Relaxed structures: SnGeSeTe

In SnGeSeTe, every Ge atom was replaced by Cd, Hg or Pb. Each began in the structure of SnGeSeTe, and the atoms and the lattice relaxed within its symmetry.

SnGeSeTe (P4/mmm), unstable to distortion according to a learned potential, relaxed in PBEsol (VASP):
{"group": "P4/mmm", "cell": {"a": 4.239, "c": 5.901}, "sites": [["Ge", "1a", 0, 0, 0], ["Se", "1c", 0.5, 0.5, 0], ["Sn", "1d", 0.5, 0.5, 0.5], ["Te", "1b", 0, 0, 0.5]]}

SnCdSeTe (P4/mmm), unstable to distortion according to a learned potential, relaxed in PBEsol (VASP):
{"group": "P4/mmm", "cell": {"a": 4.274, "c": 5.855}, "sites": [["Cd", "1a", 0, 0, 0], ["Se", "1c", 0.5, 0.5, 0], ["Sn", "1d", 0.5, 0.5, 0.5], ["Te", "1b", 0, 0, 0.5]]}

SnHgSeTe (P4/mmm), unstable to distortion according to a learned potential, relaxed in PBEsol (VASP):
{"group": "P4/mmm", "cell": {"a": 4.295, "c": 5.829}, "sites": [["Hg", "1a", 0, 0, 0], ["Se", "1c", 0.5, 0.5, 0], ["Sn", "1d", 0.5, 0.5, 0.5], ["Te", "1b", 0, 0, 0.5]]}

SnPbSeTe (P4/mmm), unstable to distortion according to a learned potential, relaxed in PBEsol (VASP):
{"group": "P4/mmm", "cell": {"a": 4.382, "c": 6.232}, "sites": [["Pb", "1a", 0, 0, 0], ["Se", "1c", 0.5, 0.5, 0], ["Sn", "1d", 0.5, 0.5, 0.5], ["Te", "1b", 0, 0, 0.5]]}

SnCdSeTe (P4/mmm), held on the lattice of SnGeSeTe, relaxed in PBEsol (VASP):
{"group": "P4/mmm", "cell": {"a": 4.236, "c": 5.898}, "sites": [["Cd", "1a", 0, 0, 0], ["Se", "1c", 0.5, 0.5, 0], ["Sn", "1d", 0.5, 0.5, 0.5], ["Te", "1b", 0, 0, 0.5]]}
